Crystal record: ScHfTi2O4 (P2/m)

This crystal was modelled from ScHfTi2N4 (P2/m) by replacing N by O.

How was it computed?
Structure relaxed by r2SCAN in our DFT code. Also run on that structure: the hybrid HSE06 (our DFT code). Relaxed separately: PBEsol (our DFT code).

Computing times, on virtual CPUs of a shared AMD EPYC server
Method | k-points | One run
r2SCAN (our DFT code) | 7×12×7 | 74 s on 1 CPU
PBEsol (our DFT code) | 7×12×7 | 49 s on 1 CPU
MS2 (VASP) | 7×12×7 | not given
MS0 (VASP) | 7×12×7 | not given
HSE06 (our DFT code) | 6×10×6 | 70 s on 4 CPUs
HSEsol (our DFT code) | 6×10×6 | 67 s on 4 CPUs
PBEsol+DMFT (w2dynamics) | 12×8×6 | not given
One run is the wall time to compute the 8-atom cell from scratch, at fixed geometry with those k-points, plus any analysis of its bands, orbitals and charges, which differs between methods. DMFT's k-points and times are for primitive cells, which can have fewer atoms, and one run covers its bands and all the iterations of its loop.

A machine-learned potential finds that this structure, once disturbed, distorts and gains at least 106 meV per atom. HSE06 tends to make a metal's bands too wide and its moments too large, so a GGA is often nearer to measurement. The density of states is a broadened average over interpolated bands, and can be 20% or more from the value at the Fermi level itself.

Where are the atoms?
data_ScHfTi2O4
_symmetry_space_group_name_H-M 'P2/m'
_symmetry_Int_Tables_number 10
_cell_length_a 5.176
_cell_length_b 3.034
_cell_length_c 5.64
_cell_angle_alpha 90
_cell_angle_beta 108.44
_cell_angle_gamma 90
loop_
_atom_site_label
_atom_site_fract_x
_atom_site_fract_y
_atom_site_fract_z
O1 0.7388 0 0.2325
O2 0.25 0.5 0.2373
Sc1 0 0 0
Ti1 0.5 0.5 0
Ti2 0.5 0 0.5
Hf1 0 0.5 0.5

What does the calculation predict?
Property | Method and value
Formation energy (eV/atom) | r2SCAN gives −2.561, PBEsol gives −2.514
Volume per atom (Å³) | r2SCAN gives 10.50, PBEsol gives 10.24
Bulk modulus (GPa) | PBEsol gives 226
Density of states at E_F (states/eV per atom) | r2SCAN gives 0.53, HSE06 gives 0.41, PBEsol gives 0.49
Shear modulus (GPa) | PBEsol gives 74
Debye temperature from elasticity (K) | PBEsol gives 475

It has no band gap in r2SCAN, and the states at the Fermi level are mainly Ti d. It has none in HSE06 or HSEsol either. Dynamical mean-field theory (PBEsol+DMFT in w2dynamics; U = 4.6 eV and J = 0.57 eV on Ti d; a static U of 8 eV on O p) describes the paramagnet at 600 K. Such results depend on U and J, and some true Mott insulators stay metals. The paramagnet is a Fermi liquid. It has a mass enhancement of 1.5 and no large unscreened d moment.

What is known of its stability?
At 0 K, PBEsol finds it unstable, with imaginary vibration at the zone centre (down to 287i cm⁻¹).